Relaxed structures: BClBrI

Biaxial strain was applied to BClBrI in the (010) plane. Positive strain is tensile. Indices refer to the conventional cell of the ordered crystal (P21/m). The atoms and the rest of the lattice relaxed, so that the only stress is the imposed one.

BClBrI (P21/m), relaxed in rev-vdW-DF2 (VASP):
{"group": "P2_1/m", "cell": {"a": 6.489, "b": 6.857, "c": 6.525, "beta": 118.68}, "sites": [["B", "2e", 0.148, 0.75, 0.3414], ["Br", "2e", 0.1706, 0.75, 0.0591], ["Cl", "2e", 0.1258, 0.25, 0.6702], ["I", "2e", 0.461, 0.75, 0.6693]]}

BClBrI (P21/m), relaxed in r2SCAN+D3(BJ) (VASP):
{"group": "P2_1/m", "cell": {"a": 6.529, "b": 6.939, "c": 6.574, "beta": 118.79}, "sites": [["B", "2e", 0.1487, 0.75, 0.3406], ["Br", "2e", 0.1718, 0.75, 0.0628], ["Cl", "2e", 0.1231, 0.25, 0.6727], ["I", "2e", 0.4575, 0.75, 0.6661]]}

BClBrI (P21/m), -1% biaxial strain in the (010) plane, relaxed in HSE06+D3 (VASP):
{"group": "P2_1/m", "cell": {"a": 6.648, "b": 7.394, "c": 6.684, "beta": 118.42}, "sites": [["B", "2e", 0.1499, 0.75, 0.3417], ["Br", "2e", 0.1719, 0.75, 0.0689], ["Cl", "2e", 0.1152, 0.25, 0.6695], ["I", "2e", 0.451, 0.75, 0.6589]]}

BClBrI (P21/m), -1% biaxial strain in the (010) plane, relaxed in rev-vdW-DF2 (VASP):
{"group": "P2_1/m", "cell": {"a": 6.428, "b": 6.898, "c": 6.462, "beta": 118.7}, "sites": [["B", "2e", 0.1477, 0.75, 0.3422], ["Br", "2e", 0.1681, 0.75, 0.056], ["Cl", "2e", 0.1275, 0.25, 0.6669], ["I", "2e", 0.4655, 0.75, 0.6715]]}

BClBrI (P21/m), -1% biaxial strain in the (010) plane, relaxed in r2SCAN+D3(BJ) (VASP):
{"group": "P2_1/m", "cell": {"a": 6.467, "b": 6.98, "c": 6.502, "beta": 118.8}, "sites": [["B", "2e", 0.1491, 0.75, 0.3428], ["Br", "2e", 0.1691, 0.75, 0.0601], ["Cl", "2e", 0.1236, 0.25, 0.6672], ["I", "2e", 0.4632, 0.75, 0.6696]]}

BClBrI (P21/m), -0.5% biaxial strain in the (010) plane, relaxed in HSE06+D3 (VASP):
{"group": "P2_1/m", "cell": {"a": 6.682, "b": 7.369, "c": 6.717, "beta": 118.42}, "sites": [["B", "2e", 0.1491, 0.75, 0.3397], ["Br", "2e", 0.1726, 0.75, 0.0691], ["Cl", "2e", 0.1153, 0.25, 0.6729], ["I", "2e", 0.4476, 0.75, 0.6562]]}

BClBrI (P21/m), -0.5% biaxial strain in the (010) plane, relaxed in rev-vdW-DF2 (VASP):
{"group": "P2_1/m", "cell": {"a": 6.46, "b": 6.875, "c": 6.494, "beta": 118.7}, "sites": [["B", "2e", 0.1479, 0.75, 0.3415], ["Br", "2e", 0.1698, 0.75, 0.0576], ["Cl", "2e", 0.1267, 0.25, 0.6692], ["I", "2e", 0.4631, 0.75, 0.6704]]}

BClBrI (P21/m), -0.5% biaxial strain in the (010) plane, relaxed in r2SCAN+D3(BJ) (VASP):
{"group": "P2_1/m", "cell": {"a": 6.5, "b": 6.958, "c": 6.535, "beta": 118.8}, "sites": [["B", "2e", 0.1489, 0.75, 0.3414], ["Br", "2e", 0.1703, 0.75, 0.0609], ["Cl", "2e", 0.1231, 0.25, 0.67], ["I", "2e", 0.4605, 0.75, 0.6676]]}

BClBrI (P21/m), +0.5% biaxial strain in the (010) plane, relaxed in HSE06+D3 (VASP):
{"group": "P2_1/m", "cell": {"a": 6.749, "b": 7.344, "c": 6.785, "beta": 118.42}, "sites": [["B", "2e", 0.1497, 0.75, 0.3426], ["Br", "2e", 0.1736, 0.75, 0.0751], ["Cl", "2e", 0.1126, 0.25, 0.6708], ["I", "2e", 0.4446, 0.75, 0.6568]]}

BClBrI (P21/m), +0.5% biaxial strain in the (010) plane, relaxed in rev-vdW-DF2 (VASP):
{"group": "P2_1/m", "cell": {"a": 6.525, "b": 6.836, "c": 6.559, "beta": 118.7}, "sites": [["B", "2e", 0.148, 0.75, 0.3399], ["Br", "2e", 0.1722, 0.75, 0.0601], ["Cl", "2e", 0.1252, 0.25, 0.6736], ["I", "2e", 0.458, 0.75, 0.6674]]}

BClBrI (P21/m), +0.5% biaxial strain in the (010) plane, relaxed in r2SCAN+D3(BJ) (VASP):
{"group": "P2_1/m", "cell": {"a": 6.565, "b": 6.917, "c": 6.6, "beta": 118.8}, "sites": [["B", "2e", 0.149, 0.75, 0.3402], ["Br", "2e", 0.1728, 0.75, 0.0639], ["Cl", "2e", 0.1216, 0.25, 0.6739], ["I", "2e", 0.4555, 0.75, 0.6651]]}

BClBrI (P21/m), +1% biaxial strain in the (010) plane, relaxed in HSE06+D3 (VASP):
{"group": "P2_1/m", "cell": {"a": 6.782, "b": 7.309, "c": 6.819, "beta": 118.42}, "sites": [["B", "2e", 0.1488, 0.75, 0.3414], ["Br", "2e", 0.1744, 0.75, 0.0762], ["Cl", "2e", 0.1129, 0.25, 0.6737], ["I", "2e", 0.441, 0.75, 0.655]]}

BClBrI (P21/m), +1% biaxial strain in the (010) plane, relaxed in rev-vdW-DF2 (VASP):
{"group": "P2_1/m", "cell": {"a": 6.558, "b": 6.816, "c": 6.592, "beta": 118.7}, "sites": [["B", "2e", 0.1481, 0.75, 0.3394], ["Br", "2e", 0.1736, 0.75, 0.0617], ["Cl", "2e", 0.1244, 0.25, 0.6755], ["I", "2e", 0.4556, 0.75, 0.6663]]}

BClBrI (P21/m), +1% biaxial strain in the (010) plane, relaxed in r2SCAN+D3(BJ) (VASP):
{"group": "P2_1/m", "cell": {"a": 6.598, "b": 6.895, "c": 6.633, "beta": 118.8}, "sites": [["B", "2e", 0.1491, 0.75, 0.3395], ["Br", "2e", 0.1743, 0.75, 0.0653], ["Cl", "2e", 0.1209, 0.25, 0.6762], ["I", "2e", 0.453, 0.75, 0.6638]]}

BClBrI (P21/m), +1% biaxial strain in the (010) plane, other dimensions held, relaxed in HSE06+D3 (VASP):
{"group": "P2_1/m", "cell": {"a": 6.782, "b": 7.367, "c": 6.819, "beta": 118.42}, "sites": [["B", "2e", 0.1461, 0.75, 0.3372], ["Br", "2e", 0.1717, 0.75, 0.0719], ["Cl", "2e", 0.1155, 0.25, 0.6778], ["I", "2e", 0.4386, 0.75, 0.6507]]}

BClBrI (P21/m), +1% biaxial strain in the (010) plane, other dimensions held, relaxed in rev-vdW-DF2 (VASP):
{"group": "P2_1/m", "cell": {"a": 6.558, "b": 6.856, "c": 6.592, "beta": 118.7}, "sites": [["B", "2e", 0.1479, 0.75, 0.339], ["Br", "2e", 0.1728, 0.75, 0.061], ["Cl", "2e", 0.1243, 0.25, 0.6754], ["I", "2e", 0.4558, 0.75, 0.6656]]}

BClBrI (P21/m), +1% biaxial strain in the (010) plane, other dimensions held, relaxed in r2SCAN+D3(BJ) (VASP):
{"group": "P2_1/m", "cell": {"a": 6.598, "b": 6.939, "c": 6.633, "beta": 118.8}, "sites": [["B", "2e", 0.1487, 0.75, 0.3388], ["Br", "2e", 0.1738, 0.75, 0.0645], ["Cl", "2e", 0.1212, 0.25, 0.6767], ["I", "2e", 0.4528, 0.75, 0.663]]}
